Relaxed structures: Sr2N2F

Films of Sr2N2F with (010) faces were cut to different thicknesses. Each has the bulk's composition, and bare surfaces. Indices refer to the conventional cell of the ordered crystal (C2/c). The in-plane lattice was held at the bulk's, and all atoms relaxed.

Sr2N2F (C2/c), relaxed in PBEsol (Quantum ESPRESSO):
{"group": "C2/c", "cell": {"a": 13.441, "b": 4.2, "c": 6.492, "beta": 107.95}, "sites": [["F", "4e", 0, 0.075, 0.75], ["N", "8f", 0.2217, 0.3701, 0.5164], ["Sr", "8f", 0.1385, 0.1758, 0.1128]]}

The (010) surface of Sr2N2F (C2/c), 4.2 Å film, relaxed in r2SCAN (VASP):
20
Lattice="13.0464 -0.0386 0 -1.1936 6.4507 0 0 0 16.5184" pbc="T T F"
N 8.885 0.943 6.927
N 3.564 2.243 6.927
Sr 11.278 -0.033 7.289
Sr 1.171 3.219 7.289
Sr 4.888 0.074 7.377
Sr 7.562 3.112 7.377
N 2.889 1.471 7.737
N 9.561 1.716 7.737
F 5.628 4.819 7.741
F -0.895 4.838 8.035
F -0.298 1.613 8.483
F 6.225 1.593 8.777
N 2.292 4.696 8.782
N 8.964 4.941 8.782
Sr 4.291 3.3 9.141
Sr 6.965 6.338 9.141
Sr 10.681 3.193 9.229
Sr 0.574 6.445 9.229
N 8.288 4.169 9.591
N 2.967 5.469 9.591

The (010) surface of Sr2N2F (C2/c), 4.2 Å film, relaxed in PBEsol (Quantum ESPRESSO):
20
Lattice="13.0003 -0.0036 0 -1.1723 6.3855 0 0 0 16.5184" pbc="T T F"
N 8.864 0.959 6.957
N 3.55 2.23 6.957
Sr 11.248 -0.001 7.314
Sr 1.166 3.19 7.314
Sr 4.856 0.09 7.42
Sr 7.558 3.099 7.42
N 2.854 1.455 7.745
N 9.56 1.734 7.745
F 5.621 4.787 7.739
F -0.879 4.789 8.025
F -0.293 1.596 8.494
F 6.207 1.595 8.779
N 2.268 4.648 8.774
N 8.974 4.927 8.774
Sr 4.27 3.283 9.098
Sr 6.972 6.292 9.098
Sr 10.662 3.192 9.204
Sr 0.58 6.383 9.204
N 8.278 4.152 9.562
N 2.964 5.423 9.562

The (010) surface of Sr2N2F (C2/c), 6.3 Å film, relaxed in r2SCAN (VASP):
30
Lattice="13.0464 -0.0386 0 -1.1936 6.4507 0 0 0 18.6061" pbc="T T F"
N 8.971 1.106 6.908
N 3.479 2.081 6.908
Sr 1.135 3.313 7.02
Sr 10.121 6.325 7.02
F -0.895 4.838 7.647
N 2.758 1.405 7.683
N 9.691 1.782 7.683
Sr 7.646 3.258 7.708
Sr 3.61 6.379 7.708
F 5.628 4.819 7.859
N 2.068 4.48 8.771
N 9.188 5.157 8.771
F 6.225 1.593 8.914
Sr 4.252 3.28 9.306
Sr 10.775 3.261 9.3
Sr 0.481 6.377 9.3
Sr 7.004 6.357 9.306
F -0.298 1.613 9.692
N 8.591 4.461 9.835
N 2.665 5.176 9.835
F -0.895 4.838 10.747
N 9.282 1.386 10.924
N 3.168 1.801 10.924
Sr 1.123 3.278 10.898
Sr 10.133 6.36 10.898
F 5.628 4.819 10.959
Sr 7.658 3.293 11.586
Sr 3.598 6.344 11.586
N 2.447 1.125 11.698
N 10.002 2.062 11.698

The (010) surface of Sr2N2F (C2/c), 6.3 Å film, relaxed in PBEsol (Quantum ESPRESSO):
30
Lattice="13.0003 -0.0036 0 -1.1723 6.3855 0 0 0 18.6061" pbc="T T F"
N 8.995 1.127 6.937
N 3.419 2.062 6.937
Sr 1.096 3.3 7.076
Sr 10.146 6.275 7.076
N 2.723 1.401 7.743
N 9.692 1.788 7.743
Sr 7.661 3.26 7.723
F -0.879 4.789 7.667
Sr 3.581 6.314 7.723
F 5.621 4.787 7.838
F 6.207 1.595 8.799
N 2.059 4.452 8.782
N 9.183 5.123 8.782
Sr 4.239 3.236 9.248
Sr 7.003 6.338 9.248
Sr 10.739 3.235 9.359
Sr 0.503 6.34 9.359
F -0.293 1.596 9.808
N 8.559 4.45 9.824
N 2.682 5.125 9.824
F -0.879 4.789 10.768
N 9.223 1.399 10.863
N 3.191 1.79 10.863
Sr 1.16 3.262 10.883
F 5.621 4.787 10.939
Sr 10.081 6.312 10.883
Sr 7.596 3.298 11.53
Sr 3.646 6.277 11.53
N 2.495 1.129 11.669
N 9.919 2.061 11.669

The (010) surface of Sr2N2F (C2/c), 8.4 Å film, relaxed in r2SCAN (VASP):
40
Lattice="13.0464 -0.0386 0 -1.1936 6.4507 0 0 0 20.6939" pbc="T T F"
N 9.248 1.281 6.832
N 3.202 1.906 6.832
Sr 11.515 -0.008 7.333
Sr 0.935 3.195 7.333
Sr 7.762 3.328 7.574
Sr 3.494 6.31 7.574
N 2.57 1.242 7.691
N 9.88 1.945 7.691
F 5.628 4.819 7.689
F -0.895 4.838 8.044
F 6.225 1.593 8.458
N 2.126 4.443 8.846
N 9.13 5.194 8.846
Sr 8.203 0.04 9.054
Sr 4.246 3.147 9.054
F -0.298 1.613 9.469
Sr 10.636 3.277 9.607
Sr 0.62 6.36 9.607
N 8.416 4.502 9.804
N 2.839 5.136 9.804
N 9.013 1.276 10.89
N 3.436 1.911 10.89
Sr 11.232 0.052 11.087
Sr 1.217 3.135 11.087
F -0.895 4.838 11.225
Sr 7.607 3.265 11.64
Sr 3.649 6.372 11.64
N 2.723 1.218 11.848
N 9.727 1.969 11.848
F 5.628 4.819 12.236
F -0.298 1.613 12.65
F 6.225 1.593 13.005
N 1.973 4.467 13.003
N 9.283 5.17 13.003
Sr 8.359 0.102 13.12
Sr 4.09 3.084 13.12
Sr 10.918 3.218 13.361
Sr 0.338 6.42 13.361
N 8.651 4.506 13.862
N 2.605 5.131 13.862

The (010) surface of Sr2N2F (C2/c), 8.4 Å film, relaxed in PBEsol (Quantum ESPRESSO):
40
Lattice="13.0003 -0.0036 0 -1.1723 6.3855 0 0 0 20.6939" pbc="T T F"
N 9.192 1.285 6.903
N 3.222 1.904 6.903
Sr 11.462 0.022 7.371
Sr 0.952 3.167 7.371
Sr 7.746 3.311 7.648
Sr 3.495 6.263 7.648
N 2.569 1.238 7.748
N 9.846 1.951 7.748
F 5.621 4.787 7.762
F -0.879 4.789 8.033
F 6.207 1.595 8.501
N 2.113 4.403 8.884
N 9.129 5.172 8.884
Sr 8.186 0.072 9.061
Sr 4.228 3.117 9.061
F -0.293 1.596 9.488
Sr 10.628 3.269 9.608
Sr 0.614 6.306 9.608
N 8.424 4.498 9.835
N 2.818 5.077 9.835
N 9.01 1.305 10.859
N 3.404 1.884 10.859
Sr 11.214 0.076 11.086
Sr 1.2 3.113 11.086
F -0.879 4.789 11.206
Sr 7.6 3.265 11.633
Sr 3.642 6.309 11.633
N 2.699 1.21 11.81
N 9.715 1.979 11.81
F 5.621 4.787 12.193
F -0.293 1.596 12.661
F 6.207 1.595 12.932
N 1.982 4.431 12.946
N 9.259 5.144 12.946
Sr 8.333 0.119 13.046
Sr 4.082 3.07 13.046
Sr 10.876 3.215 13.323
Sr 0.366 6.36 13.323
N 8.606 4.478 13.791
N 2.636 5.097 13.791
